Monoclinic Mo3ReS5Te2Se from first principles

This crystal was derived from Mo3ReS5Se3 (Pm; itself made from MoS2 by substitution) by replacing 66.7% of the Se by Te in an ordered pattern.

The geometry is from rev-vdW-DF2 (VASP, 450 eV cutoff) under symmetry constraints.

Computing times, on virtual CPUs of a shared server
Method | k-points | One run
rev-vdW-DF2 (VASP) | 5×9×3 | 3.1 min on 12 CPUs
r2SCAN (VASP) | 5×9×3 | 8.8 min on 4 CPUs
One run is the wall time to compute the 12-atom cell from scratch, at fixed geometry with those k-points, plus any analysis of its bands, orbitals and charges, which differs between methods.

The density of states is a broadened average over interpolated bands, and can be 20% or more from the value at the Fermi level itself. The orbitals' densities at the program's own Fermi level add up to more than the rev-vdW-DF2 density of states. Two such values in three are over 10% too low, and some by half. The formation energy's elemental references include the S8 molecule.

The crystal is monoclinic (Pm). Its primitive cell in POSCAR format:
Mo3ReS5Te2Se
1.0
0 5.6271 0.0643
-3.2689 0 0
0 0.1938 12.9652
S Te Se Mo Re
5 2 1 3 1
Direct
0.3094 0.5 0.3541
0.1746 0 0.8848
0.3169 0.5 0.1123
0.6758 0.5 0.8873
0.8315 0 0.1207
0.1923 0 0.6178
0.8096 0 0.3828
0.6897 0.5 0.6375
0.351 0.5 0.7692
0.6355 0.5 0.2315
0.8462 0 0.7688
0.1675 0 0.2333

Its rev-vdW-DF2 energy of mixing from Mo3ReS5Se3 and Mo3ReS5Te3 in the Pm structure is −11 meV/atom.

Formation energy (eV/atom): rev-vdW-DF2 gives −0.621
Volume per atom (Å³): rev-vdW-DF2 gives 19.87
Density of states within 0.4 eV of E_F (states/eV per atom): rev-vdW-DF2 gives 0.32

It has no band gap in rev-vdW-DF2, and the states at the Fermi level are mainly Re d and Mo d.